Computed properties of CrNiGe (P63/mmc)

This crystal was derived from CrCoGe (P63/mmc) by replacing Co by Ni.

The geometry is from PBEsol (VASP, 500 eV cutoff) under symmetry constraints. Values from the machine-learned potential PET-OMat-S and r2SCAN (GPAW) follow a separate relaxation.

Computing times, on virtual CPUs of a shared Intel Xeon server
Method | k-points | One run
PBEsol (VASP) | 10×10×7 | not given
r2SCAN (GPAW) | 10×10×7 | 4.5 min on 8 CPUs
mBEEF (VASP) | 10×10×7 | not given
PET-OMat-S | n/a | under 1 s on 1 CPU
PBEsol+DMFT (w2dynamics) | 16×16×12 | not given
One run is the wall time to compute the 6-atom cell from scratch, at fixed geometry with those k-points, plus any analysis of its bands, orbitals and charges, which differs between methods. DMFT's k-points and times are for primitive cells, which can have fewer atoms, and one run covers its bands and all the iterations of its loop.

The anisotropy is the energy with the spins across an axis, as a mean over such directions, less that with them along it. Here that axis is the crystal's main axis of symmetry. It is the spin-orbit part alone, with no dipolar or shape energy, for a perfectly ordered crystal at 0 K, from the magnetic force theorem on a finer k-mesh than the one listed (in the first method, 19×19×13). In tests on 17 metals, PBEsol gave the measured sign for 16, but came within a factor of two for only 10. Bulk CrNiGe was computed with parallel spins. At its relaxed geometry under PBEsol, the lower of two antiparallel starts ends about 80 meV per magnetic atom lower, so the moment, gap and stability given are not the ground state's.

{"space_group": "P63/mmc (No. 194)", "abc_angstrom": [4.034, 4.034, 5.117], "angles": [90, 90, 120], "sites": [["Cr", "2a", 0, 0, 0], ["Ni", "2c", 0.3333, 0.6667, 0.25], ["Ge", "2d", 0.6667, 0.3333, 0.25]]}

Property | Method and value
Formation energy (eV/atom) | PBEsol gives −0.167, PET-OMat-S gives −0.123
Spin moment per atom (μB) | PBEsol gives 0.62, r2SCAN gives 1.11
Volume per atom (Å³) | PBEsol gives 12.02, PET-OMat-S gives 12.77
Magnetocrystalline anisotropy (positive for an easy axis), in meV/atom | PBEsol gives 0.008

It has no band gap in PBEsol, and the states at the Fermi level are mainly Cr d and Ni d. Dynamical mean-field theory (PBEsol+DMFT in w2dynamics; U = 4.5 eV and J = 0.7 eV on Cr d; U = 8.5 eV and J = 0.93 eV on Ni d) describes the paramagnet at 600 K. Such results depend on U and J. The paramagnet is a bad metal, in which d electrons of Cr scatter too strongly to form quasiparticles, so it has no mass enhancement. It has unscreened d moments of up to 2.3 μB.

At 0 K, PET-OMat-S finds no imaginary vibration in a supercell of 48 atoms.